Relaxed structures: SnGe3Te4

One point defect at a time was put into SnGe3Te4: Te-on-Ge antisite (site 2 of 3); Sn vacancy; H interstitial. The perfect cell has 32 atoms. Its lattice was held, and the atoms relaxed.

A neutral Te-on-Ge antisite (site 2 of 3) in SnGe3Te4 (Pm), 32-atom cell, relaxed in r2SCAN+rVV10:
32
Lattice="4.9096 0 7.303 -7.3631 8.4792 -0.0008 -7.3631 -8.4792 -0.0008" pbc="T T T"
Sn -11.046 -2.108 0.049
Sn -3.676 -2.09 0.017
Sn -11.043 2.089 0.014
Sn -3.671 2.117 0.031
Te -6.315 6.073 1.903
Te -9.542 -0.011 1.991
Te -6.231 -6.232 2.109
Te -2.477 -4.267 2.178
Te -6.126 -2.125 2.177
Te -2.428 -0.009 2.193
Te -6.139 2.08 2.159
Te -2.464 4.226 2.184
Ge -4.951 4.213 3.536
Te -4.993 -8.38 3.589
Ge -4.896 -4.17 3.612
Ge -1.217 -2.167 3.597
Ge -8.528 -2.117 3.611
Ge -4.86 0.041 3.647
Ge -8.552 2.115 3.617
Ge -1.287 2.14 3.691
Te -0.053 -4.254 5.678
Te -3.596 -2.166 5.745
Te -7.449 -0.026 5.658
Te -0.094 0.002 5.665
Te -3.663 2.02 5.66
Te -0.09 4.249 5.696
Te -3.628 6.419 5.681
Te -3.563 -6.28 5.774
Ge -2.375 -4.231 7.224
Ge -9.795 0.034 7.179
Ge -2.51 -0.003 7.225
Ge -2.444 4.332 7.181

A neutral Te-on-Ge antisite (site 2 of 3) in SnGe3Te4 (Pm), 32-atom cell, relaxed in rVV10:
32
Lattice="5.0244 0 7.5064 -7.5309 8.6796 -0.0038 -7.5309 -8.6796 -0.0038" pbc="T T T"
Sn -11.306 -2.162 0.022
Sn -3.758 2.164 0.01
Te -9.759 -0.015 2.045
Te -6.447 6.229 1.995
Te -6.353 -6.402 2.204
Te -2.528 -4.365 2.244
Te -6.275 2.141 2.223
Te -2.512 4.325 2.248
Te -6.249 -2.173 2.251
Te -2.493 -0.012 2.252
Ge -5.051 4.319 3.636
Te -5.115 -8.591 3.685
Ge -4.99 -4.269 3.717
Ge -8.728 -2.165 3.685
Ge -1.259 -2.215 3.686
Ge -4.98 0.043 3.723
Ge -8.749 2.159 3.69
Ge -1.326 2.181 3.771
Te -0.057 -4.357 5.836
Te -7.621 -0.02 5.821
Te -0.102 -0.007 5.836
Te -3.705 6.575 5.837
Te -3.646 -6.442 5.937
Te -3.673 -2.215 5.916
Te -3.725 2.097 5.853
Te -0.081 4.343 5.85
Ge -2.442 -4.317 7.405
Ge -10.018 0.029 7.372
Ge -2.556 0.009 7.44
Ge -2.495 4.43 7.353
Sn 1.261 -2.149 7.5
Sn -6.277 2.145 7.497

A neutral Sn vacancy in SnGe3Te4 (Pm), 32-atom cell, relaxed in r2SCAN+rVV10:
31
Lattice="4.9096 0 7.303 -7.3631 8.4792 -0.0008 -7.3631 -8.4792 -0.0008" pbc="T T T"
Sn -11.072 -2.112 0.003
Sn -3.709 -2.128 0.004
Sn -3.6 2.12 0.097
Te -6.191 -6.359 2.125
Te -6.154 2.12 2.108
Te -2.441 -4.275 2.153
Te -6.16 -2.139 2.163
Te -9.804 0.035 2.152
Te -2.473 -0.006 2.189
Te -2.473 4.245 2.189
Te -6.16 6.378 2.163
Ge -4.951 -8.42 3.539
Ge -4.951 -4.299 3.539
Ge -4.868 -0.004 3.554
Ge -8.588 2.12 3.569
Ge -4.868 4.243 3.554
Ge -1.361 2.12 3.706
Ge -1.165 -2.366 3.788
Ge -8.528 -1.874 3.788
Te -3.577 -6.359 5.723
Te -0.062 -4.282 5.686
Te -3.615 -2.069 5.705
Te -7.425 0.042 5.685
Te -0.043 0.038 5.683
Te -3.717 2.12 5.706
Te -0.043 4.202 5.683
Te -3.615 6.309 5.705
Ge -2.471 0.099 7.113
Ge -2.471 4.141 7.113
Ge -2.377 -4.217 7.155
Ge -9.74 -0.022 7.154

A neutral Sn vacancy in SnGe3Te4 (Pm), 32-atom cell, relaxed in rVV10:
31
Lattice="5.0244 0 7.5064 -7.5309 8.6796 -0.0038 -7.5309 -8.6796 -0.0038" pbc="T T T"
Sn -3.665 2.17 0.075
Te -6.335 -6.51 2.191
Te -2.492 -4.378 2.209
Te -6.293 -2.185 2.226
Te -10.023 0.038 2.206
Te -2.518 -0.015 2.249
Te -6.295 2.17 2.182
Te -2.518 4.355 2.249
Te -6.293 6.525 2.226
Ge -5.069 -8.624 3.632
Ge -5.069 -4.395 3.632
Ge -4.984 0.002 3.645
Ge -8.784 2.17 3.632
Ge -4.984 4.338 3.645
Ge -1.376 2.17 3.769
Ge -1.185 -2.437 3.868
Ge -8.715 -1.903 3.864
Te -0.054 -4.385 5.849
Te -7.585 0.045 5.845
Te -3.641 -6.51 5.901
Te -3.691 -2.124 5.876
Te -0.042 0.04 5.864
Te -3.832 2.17 5.898
Te -0.042 4.3 5.864
Te -3.691 6.464 5.876
Ge -2.552 0.104 7.317
Ge -2.552 4.235 7.317
Ge -2.429 -4.317 7.361
Ge -9.96 -0.023 7.357
Sn -6.298 -2.157 7.474
Sn 1.232 -2.183 7.478

A neutral H interstitial in SnGe3Te4 (Pm), 32-atom cell, relaxed in r2SCAN+rVV10:
33
Lattice="4.9096 0 7.303 -7.3631 8.4792 -0.0008 -7.3631 -8.4792 -0.0008" pbc="T T T"
Sn -10.993 -2.174 0.072
Sn -3.632 -2.197 0.063
Sn -10.993 2.046 0.072
Sn -3.632 2.068 0.063
Te -6.193 -2.335 2.136
Te -6.193 2.207 2.136
Te -6.102 -6.443 2.236
Te -2.262 -0.064 2.197
Te -6.102 6.314 2.236
Te -2.414 -4.31 2.264
Te -9.763 -0.064 2.253
Te -2.414 4.181 2.264
Ge -4.904 -0.064 2.941
Ge -4.871 -4.36 3.66
Ge -8.577 -2.184 3.704
Ge -1.15 -2.213 3.711
Ge -8.577 2.056 3.704
Ge -1.15 2.085 3.711
Ge -4.871 4.232 3.66
Ge -4.856 8.415 3.679
H -4.954 -0.064 4.502
Te -0.026 -4.308 5.733
Te -0.038 -0.064 5.736
Te -0.026 4.179 5.733
Te -3.574 -6.429 5.754
Te -3.542 -2.21 5.793
Te -7.432 -0.064 5.754
Te -3.542 2.082 5.793
Te -3.574 6.301 5.754
Ge -2.396 -4.293 7.231
Ge -9.769 -0.064 7.232
Ge -2.406 -0.064 7.221
Ge -2.396 4.165 7.231

A neutral H interstitial in SnGe3Te4 (Pm), 32-atom cell, relaxed in rVV10:
33
Lattice="5.0244 0 7.5064 -7.5309 8.6796 -0.0038 -7.5309 -8.6796 -0.0038" pbc="T T T"
Sn -11.243 -2.224 0.053
Sn -3.718 -2.249 0.051
Sn -11.243 2.093 0.053
Sn -3.718 2.117 0.051
Te -6.339 -2.381 2.22
Te -6.339 2.25 2.22
Te -6.238 -6.588 2.299
Te -2.468 -4.409 2.322
Te -9.982 -0.066 2.308
Te -2.294 -0.066 2.259
Te -2.468 4.277 2.322
Te -6.238 6.456 2.299
Ge -5.001 -0.066 3.038
Ge -4.971 -4.453 3.754
Ge -1.172 -2.263 3.8
Ge -8.772 -2.236 3.791
Ge -8.772 2.105 3.791
Ge -1.172 2.131 3.8
Ge -4.971 4.322 3.754
Ge -4.965 8.614 3.76
H -5.083 -0.066 4.632
Te -3.657 -6.578 5.937
Te -0.023 -4.41 5.9
Te -7.594 -0.066 5.908
Te -0.04 -0.066 5.901
Te -0.023 4.279 5.9
Te -3.657 6.446 5.937
Te -3.629 -2.26 5.951
Te -3.629 2.128 5.951
Ge -2.449 -4.39 7.426
Ge -9.984 -0.066 7.43
Ge -2.469 -0.066 7.406
Ge -2.449 4.258 7.426
